Relaxed structures: Y2ScInN4

Biaxial strain was applied to Y2ScInN4 in the (001) plane. Positive strain is tensile. Indices refer to the conventional cell of the ordered crystal (Cm). The atoms and the rest of the lattice relaxed, so that the only stress is the imposed one.

Y2ScInN4 (Cm), relaxed in PBEsol:
{"group": "Cm", "cell": {"a": 11.023, "b": 3.344, "c": 5.773, "beta": 99.2}, "sites": [["In", "2a", 0.2462, 0, 0.7438], ["N", "2a", 0.1186, 0, 0.378], ["N", "2a", 0.1246, 0.5, 0.865], ["N", "2a", 0.381, 0, 0.1464], ["N", "2a", 0.3818, 0.5, 0.6198], ["Sc", "2a", 0.4988, 0, 0.4966], ["Y", "2a", 0.2503, 0.5, 0.2566], ["Y", "2a", 0.4986, 0.5, 0.9938]]}

Y2ScInN4 (Cm), -2% biaxial strain in the (001) plane, relaxed in PBEsol:
{"group": "Cm", "cell": {"a": 10.803, "b": 3.277, "c": 5.857, "beta": 98.51}, "sites": [["In", "2a", 0.2455, 0, 0.7376], ["N", "2a", 0.1175, 0, 0.3789], ["N", "2a", 0.1268, 0.5, 0.8669], ["N", "2a", 0.3801, 0.5, 0.6224], ["N", "2a", 0.3837, 0, 0.1535], ["Sc", "2a", 0.4985, 0, 0.4944], ["Y", "2a", 0.2499, 0.5, 0.2551], ["Y", "2a", 0.4979, 0.5, 0.9913]]}

Y2ScInN4 (Cm), -2% biaxial strain in the (001) plane, relaxed in r2SCAN:
{"group": "Cm", "cell": {"a": 10.873, "b": 3.295, "c": 5.896, "beta": 98.55}, "sites": [["In", "2a", 0.2452, 0, 0.7372], ["N", "2a", 0.1178, 0, 0.3805], ["N", "2a", 0.1273, 0.5, 0.8659], ["N", "2a", 0.3792, 0.5, 0.6234], ["N", "2a", 0.3833, 0, 0.152], ["Sc", "2a", 0.499, 0, 0.4948], ["Y", "2a", 0.2504, 0.5, 0.255], ["Y", "2a", 0.4979, 0.5, 0.9914]]}

Y2ScInN4 (Cm), -1% biaxial strain in the (001) plane, relaxed in PBEsol:
{"group": "Cm", "cell": {"a": 10.913, "b": 3.311, "c": 5.812, "beta": 98.84}, "sites": [["In", "2a", 0.2461, 0, 0.7411], ["N", "2a", 0.1179, 0, 0.3782], ["N", "2a", 0.1257, 0.5, 0.8656], ["N", "2a", 0.3808, 0.5, 0.6212], ["N", "2a", 0.3822, 0, 0.1498], ["Sc", "2a", 0.4988, 0, 0.4955], ["Y", "2a", 0.2502, 0.5, 0.256], ["Y", "2a", 0.4984, 0.5, 0.9926]]}

Y2ScInN4 (Cm), -1% biaxial strain in the (001) plane, relaxed in r2SCAN:
{"group": "Cm", "cell": {"a": 10.984, "b": 3.329, "c": 5.853, "beta": 98.91}, "sites": [["In", "2a", 0.2457, 0, 0.7405], ["N", "2a", 0.1181, 0, 0.3798], ["N", "2a", 0.1262, 0.5, 0.8647], ["N", "2a", 0.3797, 0.5, 0.6222], ["N", "2a", 0.3819, 0, 0.1483], ["Sc", "2a", 0.4994, 0, 0.496], ["Y", "2a", 0.2507, 0.5, 0.2559], ["Y", "2a", 0.4983, 0.5, 0.9926]]}

Y2ScInN4 (Cm), +1% biaxial strain in the (001) plane, relaxed in PBEsol:
{"group": "Cm", "cell": {"a": 11.133, "b": 3.377, "c": 5.736, "beta": 99.68}, "sites": [["In", "2a", 0.2539, 0.5, 0.2534], ["N", "2a", 0.1164, 0, 0.3824], ["N", "2a", 0.1203, 0.5, 0.8575], ["N", "2a", 0.3765, 0, 0.1354], ["N", "2a", 0.3802, 0.5, 0.6219], ["Sc", "2a", 0.0014, 0.5, 0.5018], ["Y", "2a", 0.0015, 0, 0.005], ["Y", "2a", 0.2498, 0, 0.7427]]}

Y2ScInN4 (Cm), +1% biaxial strain in the (001) plane, relaxed in r2SCAN:
{"group": "Cm", "cell": {"a": 11.206, "b": 3.396, "c": 5.779, "beta": 99.82}, "sites": [["In", "2a", 0.2542, 0.5, 0.254], ["N", "2a", 0.1177, 0, 0.3811], ["N", "2a", 0.1207, 0.5, 0.8592], ["N", "2a", 0.3759, 0, 0.1365], ["N", "2a", 0.3802, 0.5, 0.6202], ["Sc", "2a", 0.0004, 0.5, 0.5009], ["Y", "2a", 0.0017, 0, 0.0051], ["Y", "2a", 0.2492, 0, 0.743]]}

Y2ScInN4 (Cm), +2% biaxial strain in the (001) plane, relaxed in PBEsol:
{"group": "Cm", "cell": {"a": 11.244, "b": 3.411, "c": 5.702, "beta": 100.46}, "sites": [["In", "2a", 0.2448, 0, 0.7507], ["N", "2a", 0.1221, 0.5, 0.8646], ["N", "2a", 0.1221, 0, 0.3784], ["N", "2a", 0.3778, 0, 0.1361], ["N", "2a", 0.3875, 0.5, 0.6135], ["Sc", "2a", 0.4981, 0, 0.5012], ["Y", "2a", 0.2498, 0.5, 0.2588], ["Y", "2a", 0.4978, 0.5, 0.9968]]}

Y2ScInN4 (Cm), +2% biaxial strain in the (001) plane, relaxed in r2SCAN:
{"group": "Cm", "cell": {"a": 11.317, "b": 3.429, "c": 5.746, "beta": 100.56}, "sites": [["In", "2a", 0.2446, 0, 0.7499], ["N", "2a", 0.122, 0, 0.3801], ["N", "2a", 0.1228, 0.5, 0.8634], ["N", "2a", 0.3774, 0, 0.1346], ["N", "2a", 0.386, 0.5, 0.615], ["Sc", "2a", 0.4991, 0, 0.5022], ["Y", "2a", 0.2504, 0.5, 0.2584], ["Y", "2a", 0.4976, 0.5, 0.9965]]}

Y2ScInN4 (Cm), +2% biaxial strain in the (001) plane, other dimensions held, relaxed in PBEsol:
{"group": "Cm", "cell": {"a": 11.243, "b": 3.411, "c": 5.776, "beta": 99.38}, "sites": [["In", "2a", 0.2552, 0.5, 0.2548], ["N", "2a", 0.1163, 0, 0.3821], ["N", "2a", 0.1194, 0.5, 0.8554], ["N", "2a", 0.3763, 0, 0.1348], ["N", "2a", 0.3798, 0.5, 0.6225], ["Sc", "2a", 0.0021, 0.5, 0.503], ["Y", "2a", 0.0014, 0, 0.0051], ["Y", "2a", 0.2494, 0, 0.7423]]}

Y2ScInN4 (Cm), +2% biaxial strain in the (001) plane, other dimensions held, relaxed in r2SCAN:
{"group": "Cm", "cell": {"a": 11.317, "b": 3.429, "c": 5.818, "beta": 99.5}, "sites": [["In", "2a", 0.2445, 0, 0.7444], ["N", "2a", 0.1201, 0, 0.3792], ["N", "2a", 0.1243, 0.5, 0.8641], ["N", "2a", 0.3803, 0, 0.1433], ["N", "2a", 0.3823, 0.5, 0.6193], ["Sc", "2a", 0.499, 0, 0.4977], ["Y", "2a", 0.2512, 0.5, 0.2573], ["Y", "2a", 0.4983, 0.5, 0.9947]]}
